Ba2CaAl (P4mm)

This crystal was built from Sr2CaAl (P4mm) by replacing Sr by Ba.

Method
We optimised the atoms and lattice with plane-wave PBEsol in our DFT code, keeping the symmetry. For comparison we relaxed it with the hybrid HSE06 (our DFT code).

Computing times, on virtual CPUs of a shared Intel Xeon server
Method | k-points | One run
PBEsol (our DFT code) | 10×10×4 | 74 s on 1 CPU
r2SCAN (our DFT code) | 10×10×4 | 2.3 min on 1 CPU
OFR2 (VASP) | 10×10×4 | not given
HSE06 (our DFT code) | 8×8×3 | 3.4 min on 2 CPUs
One run is the wall time to compute the 4-atom cell from scratch, at fixed geometry with those k-points, plus any analysis of its bands, orbitals and charges, which differs between methods.

The plasma energy is the unscreened one, from the bands' slopes on the Fermi surface, which was sampled on a fine grid of its own, and not on the k-mesh. It is not the plasmon's energy, which is shifted by transitions between bands. Among metals that have been measured, Drude fits to optical data mostly come within 10% of such values for simple and noble metals. They are up to about 40% lower for transition metals and their compounds, and lower still for strongly correlated ones. The mean over directions is a root mean square, and can be far from the value in any one direction: here the values in the basal plane and along c differ by a factor of up to 1.6. The resistivity is only the part that phonons cause in a perfect, ordered crystal, by the Boltzmann equation with harmonic phonons and no thermal expansion. In tests, half of 74 compounds measured 1.1 to 2 times r2SCAN's value, or 1.2 to 2.1 times PBEsol's, in part from their defects. A quarter measured more, carbides often several times as much, and a few about a third less than was computed. With a mean free path under about 3 nm a real metal's resistivity begins to saturate. That is left out, and may be why PBEsol puts titanium's and vanadium's about 25% high. The mean over directions is the inverse of the mean conductivity, and is near a polycrystal's value. HSE06 tends to make a metal's bands too wide and its moments too large, so a GGA is often nearer to measurement.

Properties
Formation energy (eV/atom): PBEsol gives −0.044, HSE06 gives −0.035
Volume per atom (Å³): PBEsol gives 40.34, HSE06 gives 44.85
Resistivity from phonons at 300 K (mean over directions), in μΩ cm: PBEsol gives 84.6
Drude plasma energy (mean over directions), in eV: PBEsol gives 2.91

It has no band gap in PBEsol. It has none in HSE06 either.

Stability
At 0 K, PBEsol finds no imaginary vibration in a supercell of 72 atoms, though r2SCAN in our DFT code finds an imaginary vibration in a supercell of 288 atoms, which may only come from too few k-points.

Structure
{"space_group": "P4mm (No. 99)", "abc_angstrom": [4, 4, 10.087], "angles": [90, 90, 90], "sites": [["Al", "1b", 0.5, 0.5, 0.7881], ["Ca", "1a", 0, 0, 0.6404], ["Ba", "1a", 0, 0, 0.9937], ["Ba", "1b", 0.5, 0.5, 0.3462]]}